Relaxed structures: AuAgIn

In AuAgIn, every Ag atom was replaced by Cu or Pd. Each began in the structure of AuAgIn, and the atoms and the lattice relaxed within its symmetry.

AuAgIn (F-43m), relaxed in PBE (SIESTA):
{"group": "F-43m", "cell": {"a": 6.524}, "sites": [["Ag", "4d", 0.25, 0.25, 0.75], ["Au", "4a", 0, 0, 0], ["In", "4c", 0.25, 0.25, 0.25]]}

AuCuIn (F-43m), unstable to distortion according to a learned potential, relaxed in PBE (SIESTA):
{"group": "F-43m", "cell": {"a": 6.319}, "sites": [["Au", "4a", 0, 0, 0], ["Cu", "4d", 0.25, 0.25, 0.75], ["In", "4c", 0.25, 0.25, 0.25]]}

AuPdIn (F-43m), unstable to distortion according to a learned potential, relaxed in PBE (SIESTA):
{"group": "F-43m", "cell": {"a": 6.379}, "sites": [["Au", "4a", 0, 0, 0], ["In", "4c", 0.25, 0.25, 0.25], ["Pd", "4d", 0.25, 0.25, 0.75]]}

AuCuIn (F-43m), held on the lattice of AuAgIn, relaxed in PBE (SIESTA):
{"group": "F-43m", "cell": {"a": 6.524}, "sites": [["Au", "4a", 0, 0, 0], ["Cu", "4d", 0.25, 0.25, 0.75], ["In", "4c", 0.25, 0.25, 0.25]]}
